Relaxed structures: PdCoOSe

In PdCoOSe, every Se atom was replaced by S or Te. Each began in the structure of PdCoOSe, and the atoms and the lattice relaxed within its symmetry.

PdCoOSe (R3m), relaxed in PBEsol (GPAW):
{"group": "R3m", "cell": {"a": 3.107, "c": 19.818}, "sites": [["Co", "3a", 0, 0, 0.4898], ["O", "3a", 0, 0, 0.1098], ["Pd", "3a", 0, 0, 0.0096], ["Se", "3a", 0, 0, 0.8908]]}

PdCoOTe (R3m), held on the lattice of PdCoOSe, spin-polarized, relaxed in PBEsol (GPAW):
{"group": "R3m", "cell": {"a": 3.107, "c": 19.814}, "sites": [["Co", "3a", 0, 0, 0.4769], ["O", "3a", 0, 0, 0.1127], ["Pd", "3a", 0, 0, 0.0147], ["Te", "3a", 0, 0, 0.8957]]}
